Monoclinic Cd2SnS3 from first principles

Cd2SnS3 was built from Pb2SnS3 (P21/m; itself made from PbS by substitution) by replacing Pb by Cd.

We optimised the atoms and lattice with plane-wave PBE in Quantum ESPRESSO, keeping the symmetry. We then ran LDA (GPAW) on the result. For comparison we relaxed it with the machine-learned potential PET-MAD-S 1.6 and r2SCAN (VASP).

Computing times, on virtual CPUs of a shared server
Method | k-points | One run
PBE (Quantum ESPRESSO) | 3×6×2 | 3.3 min on 2 CPUs
LDA (GPAW) | 3×6×2 | not given
r2SCAN (VASP) | 3×6×2 | not given
r2SCAN0 (VASP) | 2×3×1 | not given
PET-MAD-S 1.6 | n/a | under 1 s on 1 CPU
One run is the wall time to compute the 12-atom cell from scratch, at fixed geometry with those k-points, plus any analysis of its bands, orbitals and charges, which differs between methods.

The formation energy's elemental references include the S8 molecule.

The crystal is monoclinic (P21/m). Its primitive cell in fractional coordinates:
a, b, c = 6.849, 3.986, 9.735 Å; α, β, γ = 90°, 89.99°, 90°
S 0.4129 0.25 0.6558
S 0.9318 0.75 0.6624
S 0.0682 0.25 0.3376
S 0.2353 0.75 0.9929
S 0.5871 0.75 0.3442
S 0.7647 0.25 0.0071
Sn 0.5834 0.75 0.8293
Sn 0.4166 0.25 0.1707
Cd 0.0823 0.25 0.8299
Cd 0.7523 0.25 0.5029
Cd 0.9177 0.75 0.1701
Cd 0.2477 0.75 0.4971

Cd has 6 S at 2.70 to 2.83 Å; Sn has 6 S at 2.86 to 2.92 Å.

Band gap (eV): PBE gives 0.16, r2SCAN gives 0.27, LDA gives 0.02
Formation energy (eV/atom): PBE gives −0.488, PET-MAD-S 1.6 gives −0.633, r2SCAN gives −0.608
Volume per atom (Å³): PBE gives 22.15, PET-MAD-S 1.6 gives 21.60, r2SCAN gives 21.67
Bulk modulus (GPa): PET-MAD-S 1.6 gives 67

At 0 K, PET-MAD-S 1.6 finds no imaginary vibration in a supercell of 48 atoms.